Relaxed structures: LaAu

In strained LaAu, one Au atom in 12 was replaced by Li, Cu or Ag. All runs used one cell of 24 atoms, in which the atoms and the lattice normal to the strained plane relaxed.

Li substituting for Au in LaAu (Cmcm), under -0.5% of biaxial strain in the (001) plane, 1 in 12, relaxed in PBEsol:
{"group": "Imm2", "cell": {"a": 9.617, "b": 11.735, "c": 11.313}, "sites": [["Au", "2a", 0, 0, 0.7908], ["Au", "4c", 0.2409, 0.5, 0.4513], ["Au", "4d", 0, 0.175, 0.2885], ["Au", "4d", 0, 0.3408, 0.7907], ["Au", "8e", 0.25, 0.1651, 0.4604], ["La", "2a", 0, 0, 0.5087], ["La", "2b", 0, 0.5, 0.0086], ["La", "4c", 0.2435, 0, 0.2359], ["La", "4d", 0, 0.17, 0.0119], ["La", "4d", 0, 0.3295, 0.5158], ["La", "8e", 0.241, 0.1709, 0.7391], ["Li", "2b", 0, 0.5, 0.3057]]}

Li substituting for Au in LaAu (Cmcm), under -0.5% of biaxial strain in the (001) plane, 1 in 12, relaxed in r2SCAN:
{"group": "Imm2", "cell": {"a": 9.908, "b": 11.735, "c": 11.313}, "sites": [["Au", "2a", 0, 0, 0.7887], ["Au", "4c", 0.2392, 0.5, 0.4535], ["Au", "4d", 0, 0.1749, 0.286], ["Au", "4d", 0, 0.3393, 0.7883], ["Au", "8e", 0.25, 0.1649, 0.4628], ["La", "2a", 0, 0, 0.5064], ["La", "2b", 0, 0.5, 0.0067], ["La", "4c", 0.2451, 0, 0.2371], ["La", "4d", 0, 0.1701, 0.011], ["La", "4d", 0, 0.3291, 0.5138], ["La", "8e", 0.2414, 0.1707, 0.7408], ["Li", "2b", 0, 0.5, 0.304]]}

Cu substituting for Au in LaAu (Cmcm), under -0.5% of biaxial strain in the (001) plane, 1 in 12, relaxed in PBEsol:
{"group": "Imm2", "cell": {"a": 9.522, "b": 11.735, "c": 11.313}, "sites": [["Au", "2a", 0, 0, 0.7894], ["Au", "4c", 0.2437, 0.5, 0.4564], ["Au", "4d", 0, 0.1663, 0.2889], ["Au", "4d", 0, 0.332, 0.7895], ["Au", "8e", 0.2492, 0.3339, 0.9601], ["Cu", "2b", 0, 0.5, 0.3011], ["La", "2a", 0, 0, 0.5118], ["La", "2b", 0, 0.5, 0.014], ["La", "4c", 0.2489, 0.5, 0.738], ["La", "4d", 0, 0.1658, 0.0103], ["La", "4d", 0, 0.3324, 0.5109], ["La", "8e", 0.2467, 0.3342, 0.2389]]}

Cu substituting for Au in LaAu (Cmcm), under -0.5% of biaxial strain in the (001) plane, 1 in 12, relaxed in r2SCAN:
{"group": "Imm2", "cell": {"a": 9.805, "b": 11.735, "c": 11.313}, "sites": [["Au", "2a", 0, 0, 0.7873], ["Au", "4c", 0.2438, 0.5, 0.4588], ["Au", "4d", 0, 0.1669, 0.2868], ["Au", "4d", 0, 0.3328, 0.7875], ["Au", "8e", 0.2492, 0.334, 0.9623], ["Cu", "2b", 0, 0.5, 0.2978], ["La", "2a", 0, 0, 0.5101], ["La", "2b", 0, 0.5, 0.0133], ["La", "4c", 0.2492, 0.5, 0.7393], ["La", "4d", 0, 0.166, 0.009], ["La", "4d", 0, 0.333, 0.5091], ["La", "8e", 0.2474, 0.334, 0.2403]]}

Ag substituting for Au in LaAu (Cmcm), under -0.5% of biaxial strain in the (001) plane, 1 in 12, relaxed in PBEsol:
{"group": "Imm2", "cell": {"a": 9.596, "b": 11.735, "c": 11.313}, "sites": [["Ag", "2b", 0, 0.5, 0.2946], ["Au", "2a", 0, 0, 0.7897], ["Au", "4c", 0.248, 0.5, 0.4581], ["Au", "4d", 0, 0.1694, 0.2891], ["Au", "4d", 0, 0.3359, 0.7898], ["Au", "8e", 0.2499, 0.3339, 0.9606], ["La", "2a", 0, 0, 0.5102], ["La", "2b", 0, 0.5, 0.0102], ["La", "4c", 0.2479, 0, 0.238], ["La", "4d", 0, 0.1678, 0.0113], ["La", "4d", 0, 0.332, 0.5127], ["La", "8e", 0.2463, 0.1684, 0.7388]]}

Ag substituting for Au in LaAu (Cmcm), under -0.5% of biaxial strain in the (001) plane, 1 in 12, relaxed in r2SCAN:
{"group": "Imm2", "cell": {"a": 9.88, "b": 11.735, "c": 11.313}, "sites": [["Ag", "2b", 0, 0.5, 0.2922], ["Au", "2a", 0, 0, 0.7877], ["Au", "4c", 0.2475, 0.5, 0.4601], ["Au", "4d", 0, 0.1694, 0.2869], ["Au", "4d", 0, 0.3355, 0.7876], ["Au", "8e", 0.2499, 0.3339, 0.9629], ["La", "2a", 0, 0, 0.5086], ["La", "2b", 0, 0.5, 0.0084], ["La", "4c", 0.2482, 0, 0.2392], ["La", "4d", 0, 0.1679, 0.0102], ["La", "4d", 0, 0.3317, 0.5112], ["La", "8e", 0.2462, 0.1685, 0.7403]]}
